Relaxed structures: MgMn2P2O8F2

One point defect at a time was put into MgMn2P2O8F2: O vacancy (site 4 of 4); Mn vacancy (site 1 of 2); Mn vacancy (site 2 of 2). The perfect cell has 30 atoms. Its lattice was held, and the atoms relaxed.

MgMn2P2O8F2 (P-1), spin-polarized, relaxed in r2SCAN:
{"group": "P-1", "cell": {"a": 5.075, "b": 5.324, "c": 7.199, "alpha": 109.19, "beta": 106.92, "gamma": 91.35}, "sites": [["F", "2i", 0.1359, 0.8832, 0.2352], ["Mg", "1a", 0, 0, 0], ["Mn", "1c", 0, 0.5, 0], ["Mn", "1f", 0.5, 0, 0.5], ["O", "2i", 0.1897, 0.6765, 0.8723], ["O", "2i", 0.3046, 0.3182, 0.0973], ["O", "2i", 0.3401, 0.2877, 0.6469], ["O", "2i", 0.3494, 0.7473, 0.5986], ["P", "2i", 0.3944, 0.5918, 0.7447]]}

A neutral O vacancy (site 4 of 4) in MgMn2P2O8F2 (P-1), 30-atom cell, spin-polarized, relaxed in r2SCAN:
29
Lattice="4.9461 5.3254 0.0121 2.219 -2.8861 -6.459 -5.2044 5.3188 0.0182" pbc="T T T"
Mg 2.079 2.445 -6.368
O 3.413 3.903 -5.85
O -1.664 3.874 -5.82
O 0.961 -1.473 -5.647
O 0.836 3.894 -5.57
F 2.303 1.209 -4.851
F 2.175 6.557 -4.944
P -0.5 3.932 -4.78
P 4.587 3.978 -4.814
O -0.327 0.018 -4.163
O -0.579 5.224 -3.988
O -0.506 2.683 -3.927
O 4.526 2.79 -3.892
Mn -1.652 6.541 -3.155
Mn 3.45 6.525 -3.224
O 2.486 4.968 -2.583
O -2.617 2.456 -2.344
O 2.395 2.407 -2.245
P -2.58 3.855 -1.697
P 2.445 3.799 -1.623
F -0.204 1.207 -1.527
F -0.417 6.48 -1.485
O -3.931 3.955 -0.884
O 1.153 3.95 -0.768
O -1.412 3.879 -0.613
O 3.65 3.896 -0.637
Mg 0.002 0.012 -0.014
Mn -0.056 2.664 -0.002
Mn -0.171 8.008 -0.013

A neutral O vacancy (site 4 of 4) in MgMn2P2O8F2 (P-1), 30-atom cell, spin-polarized, relaxed in PBEsol:
29
Lattice="4.9522 5.3146 0.0377 2.2107 -2.9012 -6.4812 -5.2177 5.3146 0.0213" pbc="T T T"
Mg 2.051 2.412 -6.372
O 3.391 3.878 -5.86
O -1.688 3.875 -5.832
O 0.951 -1.48 -5.677
O 0.824 3.884 -5.558
F 2.159 6.524 -4.929
F 2.33 1.196 -4.827
P -0.528 3.94 -4.779
P 4.574 3.98 -4.821
O -0.351 0.045 -4.211
O -0.594 5.248 -3.991
O -0.548 2.693 -3.909
O 4.522 2.796 -3.878
Mn 3.563 1.234 -3.183
Mn 3.442 6.513 -3.203
O 2.512 4.95 -2.577
O 2.404 2.379 -2.255
O 2.331 7.705 -2.272
P -2.579 3.831 -1.71
P 2.459 3.776 -1.615
F -0.19 1.198 -1.538
F -0.479 6.454 -1.488
O 1.149 3.928 -0.773
O 1.009 9.232 -0.838
O -1.411 3.845 -0.587
O 3.66 3.863 -0.612
Mg 0.014 0.005 -0.017
Mn -0.062 2.654 -0.013
Mn -0.171 7.993 0.017

A neutral O vacancy (site 4 of 4) in MgMn2P2O8F2 (P-1), 30-atom cell, spin-polarized, relaxed in r2SCAN+rVV10:
29
Lattice="4.9277 5.3127 0.0044 2.222 -2.8806 -6.4077 -5.1944 5.3148 0.0211" pbc="T T T"
Mg 2.07 2.432 -6.324
O -1.652 3.877 -5.771
O 3.407 3.882 -5.81
O 0.971 -1.476 -5.606
O 0.843 3.875 -5.518
F 2.155 6.55 -4.896
F 2.323 1.213 -4.791
P 4.583 3.993 -4.78
P -0.493 3.954 -4.73
O -0.312 0.071 -4.173
O -0.544 5.285 -3.995
O -0.526 2.747 -3.822
O 4.526 2.841 -3.813
Mn 3.555 1.235 -3.164
Mn 3.432 6.517 -3.199
O 2.487 4.92 -2.617
O 2.292 7.694 -2.261
O 2.379 2.37 -2.233
P -2.583 3.828 -1.704
P 2.435 3.777 -1.631
F -0.185 1.187 -1.531
F -0.445 6.455 -1.498
O -3.928 3.94 -0.868
O 1.139 3.941 -0.785
O -1.415 3.86 -0.602
O 3.63 3.877 -0.637
Mg 0.009 0.004 -0.015
Mn -0.062 2.652 -0.022
Mn -0.173 7.99 -0.011

A neutral Mn vacancy (site 1 of 2) in MgMn2P2O8F2 (P-1), 30-atom cell, spin-polarized, relaxed in r2SCAN:
{"group": "P-1", "cell": {"a": 7.268, "b": 7.414, "c": 7.441, "alpha": 60.68, "beta": 87.26, "gamma": 85.24}, "sites": [["F", "2i", 0.1348, 0.2236, 0.9789], ["F", "2i", 0.3466, 0.7048, 0.525], ["Mg", "2i", 0.2829, 0.9765, 0.2855], ["Mn", "1a", 0, 0, 0], ["Mn", "2i", 0.2551, 0.4884, 0.7432], ["O", "2i", 0.0019, 0.9019, 0.2849], ["O", "2i", 0.0148, 0.5843, 0.644], ["O", "2i", 0.2141, 0.1203, 0.4368], ["O", "2i", 0.2337, 0.8566, 0.0598], ["O", "2i", 0.2559, 0.6161, 0.9145], ["O", "2i", 0.2581, 0.3385, 0.5988], ["O", "2i", 0.4837, 0.9007, 0.7992], ["O", "2i", 0.4995, 0.6094, 0.1648], ["P", "2i", 0.1175, 0.2467, 0.5213], ["P", "2i", 0.3762, 0.7434, 0.973]]}

A neutral Mn vacancy (site 1 of 2) in MgMn2P2O8F2 (P-1), 30-atom cell, spin-polarized, relaxed in PBEsol:
{"group": "P-1", "cell": {"a": 7.264, "b": 7.437, "c": 7.448, "alpha": 60.72, "beta": 87.45, "gamma": 84.99}, "sites": [["F", "2i", 0.1349, 0.2217, 0.9807], ["F", "2i", 0.3456, 0.7036, 0.5254], ["Mg", "2i", 0.2823, 0.9768, 0.2846], ["Mn", "1a", 0, 0, 0], ["Mn", "2i", 0.2551, 0.4876, 0.7431], ["O", "2i", 0.0028, 0.9012, 0.2841], ["O", "2i", 0.0157, 0.5826, 0.6441], ["O", "2i", 0.2136, 0.1197, 0.4374], ["O", "2i", 0.233, 0.8566, 0.0579], ["O", "2i", 0.2564, 0.6152, 0.913], ["O", "2i", 0.2592, 0.3368, 0.6011], ["O", "2i", 0.4835, 0.9007, 0.796], ["O", "2i", 0.4989, 0.3885, 0.8359], ["P", "2i", 0.1171, 0.2467, 0.5224], ["P", "2i", 0.3765, 0.7436, 0.9708]]}

A neutral Mn vacancy (site 1 of 2) in MgMn2P2O8F2 (P-1), 30-atom cell, spin-polarized, relaxed in r2SCAN+rVV10:
{"group": "P-1", "cell": {"a": 7.246, "b": 7.368, "c": 7.432, "alpha": 60.47, "beta": 87.19, "gamma": 85.29}, "sites": [["F", "2i", 0.1371, 0.2245, 0.9787], ["F", "2i", 0.3461, 0.7078, 0.5244], ["Mg", "2i", 0.2825, 0.9778, 0.2821], ["Mn", "1a", 0, 0, 0], ["Mn", "2i", 0.2546, 0.4892, 0.7431], ["O", "2i", 0.0022, 0.0945, 0.7154], ["O", "2i", 0.0134, 0.5819, 0.6439], ["O", "2i", 0.2173, 0.1229, 0.433], ["O", "2i", 0.2323, 0.8528, 0.0659], ["O", "2i", 0.2515, 0.6172, 0.9145], ["O", "2i", 0.2612, 0.3394, 0.5982], ["O", "2i", 0.4807, 0.9037, 0.8006], ["O", "2i", 0.4985, 0.604, 0.1653], ["P", "2i", 0.1202, 0.2474, 0.5202], ["P", "2i", 0.3743, 0.7422, 0.9747]]}

A neutral Mn vacancy (site 2 of 2) in MgMn2P2O8F2 (P-1), 30-atom cell, spin-polarized, relaxed in r2SCAN:
{"group": "P-1", "cell": {"a": 7.268, "b": 7.414, "c": 7.441, "alpha": 60.68, "beta": 87.26, "gamma": 85.24}, "sites": [["F", "2i", 0.1457, 0.7998, 0.2432], ["F", "2i", 0.3597, 0.2239, 0.2554], ["Mg", "1a", 0, 0, 0], ["Mg", "1f", 0.5, 0, 0.5], ["Mn", "1e", 0.5, 0.5, 0], ["Mn", "2i", 0.2457, 0.0108, 0.2439], ["O", "2i", 0.0023, 0.3738, 0.3386], ["O", "2i", 0.0026, 0.8698, 0.8045], ["O", "2i", 0.2383, 0.9024, 0.5337], ["O", "2i", 0.2538, 0.1248, 0.9517], ["O", "2i", 0.264, 0.6055, 0.8865], ["O", "2i", 0.2948, 0.424, 0.5905], ["O", "2i", 0.4694, 0.6706, 0.121], ["O", "2i", 0.4917, 0.8933, 0.2841], ["P", "2i", 0.1221, 0.7363, 0.7212], ["P", "2i", 0.395, 0.2631, 0.7762]]}

A neutral Mn vacancy (site 2 of 2) in MgMn2P2O8F2 (P-1), 30-atom cell, spin-polarized, relaxed in PBEsol:
{"group": "P-1", "cell": {"a": 7.264, "b": 7.437, "c": 7.448, "alpha": 60.72, "beta": 87.45, "gamma": 84.99}, "sites": [["F", "2i", 0.1485, 0.8015, 0.2434], ["F", "2i", 0.3595, 0.2276, 0.2523], ["Mg", "1a", 0, 0, 0], ["Mg", "1f", 0.5, 0, 0.5], ["Mn", "1e", 0.5, 0.5, 0], ["Mn", "2i", 0.2459, 0.0143, 0.2417], ["O", "2i", 0.0007, 0.3728, 0.3406], ["O", "2i", 0.0042, 0.8695, 0.8061], ["O", "2i", 0.2376, 0.9073, 0.5308], ["O", "2i", 0.2534, 0.1275, 0.9518], ["O", "2i", 0.2692, 0.6077, 0.8828], ["O", "2i", 0.2952, 0.423, 0.5882], ["O", "2i", 0.4682, 0.668, 0.1213], ["O", "2i", 0.4905, 0.8966, 0.2803], ["P", "2i", 0.1227, 0.7389, 0.7179], ["P", "2i", 0.3951, 0.2635, 0.7759]]}

A neutral Mn vacancy (site 2 of 2) in MgMn2P2O8F2 (P-1), 30-atom cell, spin-polarized, relaxed in r2SCAN+rVV10:
{"group": "P-1", "cell": {"a": 7.246, "b": 7.368, "c": 7.432, "alpha": 60.47, "beta": 87.19, "gamma": 85.29}, "sites": [["F", "2i", 0.1449, 0.7995, 0.2442], ["F", "2i", 0.3598, 0.2265, 0.2555], ["Mg", "1a", 0, 0, 0], ["Mg", "1f", 0.5, 0, 0.5], ["Mn", "1e", 0.5, 0.5, 0], ["Mn", "2i", 0.245, 0.0126, 0.2434], ["O", "2i", 0.0023, 0.8667, 0.8062], ["O", "2i", 0.0051, 0.3757, 0.3405], ["O", "2i", 0.2372, 0.9025, 0.5335], ["O", "2i", 0.2532, 0.1282, 0.9491], ["O", "2i", 0.2625, 0.5997, 0.8865], ["O", "2i", 0.3027, 0.4331, 0.588], ["O", "2i", 0.4645, 0.6744, 0.1174], ["O", "2i", 0.4916, 0.8941, 0.2841], ["P", "2i", 0.1205, 0.7328, 0.7209], ["P", "2i", 0.3982, 0.2647, 0.7758]]}
